Relaxed structures: ZnIn2VO6

In ZnIn2VO6, one O atom in 18 (site 3 of 6) was replaced by N, F or Se. All runs used one cell of 30 atoms, in which the atoms and the lattice relaxed.

ZnIn2VO6 (P1), spin-polarized, relaxed in HSE06:
30
Lattice="2.7142 -1.7221 -4.7515 -5.0027 2.9491 -4.7239 7.8828 4.6883 -0.0154" pbc="T T T"
In 0.192 2.826 -8.568
O -0.921 1.156 -7.773
O 4.323 4.559 -7.671
O 1.994 2.972 -7.571
V 2.825 4.476 -6.814
V 8.025 4.482 -6.829
In -2.471 1.436 -6.22
In 2.729 1.442 -6.235
O 0.771 1.204 -5.461
O 5.971 1.209 -5.476
O 3.454 5.886 -5.463
O 3.758 -0.176 -5.433
O -1.654 3.201 -5.378
O 3.546 3.207 -5.392
O 8.745 3.213 -5.406
O 1.241 4.501 -5.419
O 6.441 4.507 -5.434
Zn 0.215 2.955 -4.769
Zn 5.415 2.961 -4.783
In 2.678 4.553 -3.83
In 7.877 4.559 -3.845
O 6.764 2.89 -3.05
O 1.564 2.884 -3.036
O -1.075 1.598 -2.918
O 4.125 1.604 -2.933
O 1.797 0.017 -2.832
O 4.48 4.699 -2.833
V 2.628 1.521 -2.076
In 5.215 3.17 -1.497
Zn 0.017 0 -0.031

N substituting for O (site 3 of 6) in ZnIn2VO6 (P1), 1 in 18, spin-polarized, relaxed in HSE06:
30
Lattice="2.7183 -1.6766 -4.7486 -5.0402 2.9784 -4.7781 7.9097 4.6464 -0.0369" pbc="T T T"
In 0.21 2.923 -8.665
N -0.833 1.163 -7.8
O 4.322 4.556 -7.655
O 2.001 2.991 -7.64
V 0.008 -0.013 -6.954
V 2.792 4.487 -6.847
In 2.704 1.436 -6.301
In -2.537 1.474 -6.236
O 3.791 -0.125 -5.452
O 0.749 1.205 -5.5
O 6.008 1.255 -5.511
O -1.657 3.233 -5.47
O 1.224 4.5 -5.472
O 6.43 4.518 -5.462
O 3.435 5.892 -5.479
O 3.517 3.203 -5.417
O 8.777 3.19 -5.331
Zn 0.189 2.959 -4.809
Zn 5.393 2.982 -4.842
In 2.659 4.548 -3.869
In 7.89 4.528 -3.884
O 1.574 2.872 -3.074
O 4.153 1.633 -2.964
O 6.775 2.873 -3.038
O -1.091 1.606 -2.938
O 4.494 4.746 -2.856
O 1.81 0.017 -2.842
V 2.652 1.518 -2.116
In 5.262 3.186 -1.491
Zn -0.006 0.047 -0.067

N substituting for O (site 3 of 6) in ZnIn2VO6 (P1), 1 in 18, spin-polarized, relaxed in PBEsol:
30
Lattice="2.7119 -1.6849 -4.6833 -5.0569 2.9823 -4.7246 7.9112 4.6437 -0.016" pbc="T T T"
Zn -2.336 1.322 -9.376
In 0.166 2.91 -8.51
N -0.914 1.146 -7.75
O 2.021 2.982 -7.559
O 4.314 4.577 -7.601
V -0.002 -0.03 -6.873
V 2.777 4.485 -6.771
In 2.682 1.425 -6.169
In -2.54 1.462 -6.139
O 3.781 -0.155 -5.383
O 0.698 1.219 -5.437
O 5.975 1.251 -5.419
O 3.51 3.217 -5.353
O -1.67 3.253 -5.419
O 1.194 4.47 -5.387
O 6.415 4.461 -5.381
O 3.398 5.884 -5.427
O 8.808 3.216 -5.267
Zn 0.14 2.959 -4.688
Zn 5.356 2.96 -4.691
In 2.655 4.547 -3.791
In 7.878 4.532 -3.795
O -1.076 1.659 -2.951
O 6.779 2.844 -2.986
O 1.575 2.852 -3.029
O 4.168 1.681 -2.948
O 1.84 0.035 -2.828
O 4.543 4.713 -2.847
V 2.639 1.524 -2.091
In 5.258 3.18 -1.407

N substituting for O (site 3 of 6) in ZnIn2VO6 (P1), 1 in 18, spin-polarized, relaxed in r2SCAN:
30
Lattice="2.7077 -1.6776 -4.7066 -5.0637 2.9876 -4.7631 7.9174 4.6477 -0.014" pbc="T T T"
In 0.172 2.932 -8.591
N -0.889 1.166 -7.777
O 2.001 2.979 -7.608
O 4.314 4.587 -7.623
V -0.011 -0.016 -6.915
V 2.768 4.491 -6.807
In 2.685 1.437 -6.223
In -2.562 1.476 -6.186
O 0.712 1.223 -5.462
O 3.774 -0.141 -5.406
O 5.984 1.266 -5.448
O -1.671 3.246 -5.449
O 3.514 3.213 -5.375
O 1.196 4.487 -5.436
O 6.411 4.499 -5.409
O 3.4 5.907 -5.439
O 8.791 3.21 -5.29
Zn 2.701 -1.636 -4.693
Zn 0.149 2.967 -4.725
Zn 5.37 2.98 -4.733
In 7.883 4.536 -3.828
In 2.648 4.554 -3.83
O 1.561 2.868 -3.06
O -1.084 1.64 -2.953
O 4.167 1.672 -2.953
O 6.769 2.865 -3.012
O 4.519 4.733 -2.852
O 1.825 0.009 -2.844
V 2.645 1.52 -2.102
In 5.261 3.183 -1.441

F substituting for O (site 3 of 6) in ZnIn2VO6 (P1), 1 in 18, spin-polarized, relaxed in HSE06 (doubtful: the cells may differ in a second way, such as a distortion that only some of them made, so their differences needn't come from the stated change):
30
Lattice="2.7696 -1.4523 -4.6813 -5.2481 3.0507 -4.9447 8.2057 4.5471 -0.1396" pbc="T T T"
In 0.184 3.238 -8.806
F -0.879 1.499 -7.877
O 2.144 3.066 -7.946
O 4.526 4.695 -7.76
V 2.796 4.691 -7.026
V 8.24 4.557 -6.906
In 5.449 6.164 -6.471
In 2.64 1.619 -6.334
O 1.237 4.561 -5.679
O 6.643 4.623 -5.666
O -1.865 3.348 -5.609
O 3.541 3.344 -5.593
O 3.525 6.001 -5.624
O 3.846 0.08 -5.472
O 0.716 1.472 -5.46
O 8.972 3.301 -5.486
O 6.127 1.52 -5.446
Zn -0.013 3.212 -4.931
Zn 5.392 3.293 -4.933
Zn 2.623 -1.266 -4.736
In 2.762 4.614 -4.04
In 0.005 0.099 -3.841
O 4.746 4.454 -3.223
O 1.822 2.852 -3.051
O 1.996 -0.028 -3.019
O -1.023 1.645 -2.974
O 7.241 2.876 -2.982
O 4.345 1.602 -2.861
V 2.615 1.627 -2.143
In 5.311 3.049 -1.599

F substituting for O (site 3 of 6) in ZnIn2VO6 (P1), 1 in 18, spin-polarized, relaxed in PBEsol (doubtful: the cells may differ in a second way, such as a distortion that only some of them made, so their differences needn't come from the stated change):
30
Lattice="2.7601 -1.5041 -4.6169 -5.2367 3.0352 -4.8419 8.1718 4.5628 -0.0959" pbc="T T T"
In 0.185 3.174 -8.629
O 2.146 3.016 -7.79
F -0.886 1.4 -7.723
O 4.495 4.74 -7.671
V 2.793 4.636 -6.877
V 8.229 4.509 -6.729
In 5.413 6.145 -6.269
In 2.664 1.593 -6.157
O 1.234 4.501 -5.555
O -1.823 3.324 -5.502
O 3.582 3.347 -5.466
O 6.631 4.581 -5.534
O 3.459 6.006 -5.502
O 6.096 1.465 -5.394
O 8.932 3.29 -5.407
O 0.701 1.406 -5.341
Zn 0.017 3.16 -4.772
Zn 5.419 3.218 -4.758
Zn 2.6 -1.342 -4.607
In 2.735 4.606 -3.892
In 8.147 4.608 -3.8
O 4.742 4.524 -3.114
O 2.011 -0.047 -2.992
O 1.722 2.846 -3.026
O 7.123 2.868 -2.981
O 4.313 1.642 -2.898
O -1.11 1.669 -2.91
V 2.613 1.598 -2.123
In 5.316 3.024 -1.549
O 1.07 1.487 -0.776

F substituting for O (site 3 of 6) in ZnIn2VO6 (P1), 1 in 18, spin-polarized, relaxed in r2SCAN (doubtful: the cells may differ in a second way, such as a distortion that only some of them made, so their differences needn't come from the stated change):
30
Lattice="2.7674 -1.4796 -4.6553 -5.254 3.0474 -4.9043 8.194 4.5447 -0.1147" pbc="T T T"
In 0.17 3.202 -8.727
O 2.142 3.04 -7.887
F -0.916 1.473 -7.832
O 4.519 4.699 -7.717
V 2.786 4.669 -6.968
V 8.225 4.522 -6.848
In 5.443 6.145 -6.389
In 2.641 1.592 -6.267
O -1.858 3.344 -5.567
O 1.224 4.519 -5.617
O 6.633 4.587 -5.599
O 3.504 5.992 -5.566
O 3.553 3.326 -5.537
O 3.838 0.034 -5.427
O 0.698 1.449 -5.429
O 6.115 1.498 -5.408
O 8.978 3.275 -5.439
Zn -0.021 3.175 -4.833
Zn 5.392 3.253 -4.848
Zn 2.623 -1.309 -4.673
In 2.745 4.602 -3.985
In -0.006 0.08 -3.804
O 4.741 4.46 -3.176
O 2.001 -0.038 -3.011
O -1.041 1.681 -2.993
O 1.773 2.849 -3.036
O 7.198 2.865 -2.969
O 4.342 1.62 -2.865
V 2.614 1.617 -2.133
In 5.316 3.033 -1.55

Se substituting for O (site 3 of 6) in ZnIn2VO6 (P1), 1 in 18, spin-polarized, relaxed in HSE06:
30
Lattice="2.7705 -1.7001 -4.9834 -5.0363 3.0606 -4.971 7.9654 4.7608 -0.11" pbc="T T T"
In 0.348 3.309 -9.167
Se -0.99 1.315 -8.296
O 4.405 4.453 -7.999
O 1.993 3.157 -7.922
V 2.947 4.615 -7.178
V 8.24 4.444 -7.092
In 2.74 1.565 -6.73
In -2.474 1.658 -6.258
O 3.848 0.038 -5.808
O 6.096 1.374 -5.841
O 3.543 5.999 -5.824
O 0.872 1.177 -5.697
Zn 5.453 3.156 -5.656
O 8.823 3.206 -5.687
O 3.548 3.294 -5.705
O 1.289 4.637 -5.704
O 6.546 4.697 -5.655
O -1.586 3.431 -5.639
Zn 0.312 3.017 -5.246
In 2.749 4.623 -4.128
In 7.982 4.562 -4.095
O 1.588 2.98 -3.245
O 6.982 2.947 -3.1
O 4.126 1.715 -3.04
O -1.064 1.474 -2.912
O 4.46 4.757 -2.868
O 1.678 0.131 -2.792
V 2.577 1.612 -2.233
In 5.298 3.107 -1.732
Zn 0.016 0.084 -0.435

Se substituting for O (site 3 of 6) in ZnIn2VO6 (P1), 1 in 18, spin-polarized, relaxed in PBEsol:
30
Lattice="2.7451 -1.6564 -4.9284 -5.1523 3.1168 -5.0533 8.0149 4.7055 -0.0633" pbc="T T T"
In 0.2 3.387 -9.138
Se -1.099 1.344 -8.321
O 4.333 4.52 -8.014
O 1.92 3.208 -7.905
V 2.845 4.653 -7.217
V 8.145 4.455 -7.011
In 2.658 1.545 -6.709
In -2.591 1.67 -6.254
O 3.442 6.001 -5.84
O 3.81 0.043 -5.744
O 0.754 1.269 -5.666
O 6.096 1.389 -5.702
O 3.481 3.324 -5.741
O -1.731 3.506 -5.724
O 1.208 4.662 -5.706
Zn 0.146 3.087 -5.587
Zn 5.374 3.138 -5.635
O 8.827 3.236 -5.585
O 6.504 4.66 -5.61
In 2.721 4.612 -4.138
In 7.97 4.625 -4.019
O 1.72 3.005 -3.079
O 4.197 1.738 -2.978
O 7.07 2.91 -2.999
O 1.782 0.19 -2.872
O -1.066 1.528 -2.922
O 4.466 4.711 -2.881
V 2.55 1.612 -2.204
In 5.313 3.1 -1.66
Zn -0.026 0.095 -0.397

Se substituting for O (site 3 of 6) in ZnIn2VO6 (P1), 1 in 18, spin-polarized, relaxed in r2SCAN:
30
Lattice="2.7764 -1.6955 -4.9521 -5.0455 3.0619 -4.9422 7.9896 4.7717 -0.1134" pbc="T T T"
In 0.353 3.317 -9.112
Se -0.986 1.321 -8.245
O 4.437 4.497 -7.97
O 2.031 3.157 -7.906
V 2.957 4.63 -7.157
V 8.267 4.457 -7.068
In 2.742 1.574 -6.672
In -2.485 1.66 -6.197
O 3.852 0.037 -5.77
O 6.1 1.397 -5.819
O 3.531 6.021 -5.8
O 8.852 3.213 -5.655
O 3.566 3.308 -5.669
O 1.289 4.627 -5.683
O 0.868 1.18 -5.641
O -1.568 3.443 -5.604
O 6.556 4.698 -5.626
Zn 5.463 3.165 -5.523
Zn 0.317 3.02 -5.139
In 2.754 4.642 -4.103
In 8.009 4.585 -4.073
O 1.573 2.978 -3.255
O 4.143 1.737 -3.054
O 6.981 2.941 -3.124
O -1.04 1.497 -2.909
O 4.506 4.756 -2.893
O 1.7 0.118 -2.774
V 2.584 1.616 -2.235
In 5.309 3.11 -1.717
Zn 0.009 0.09 -0.42
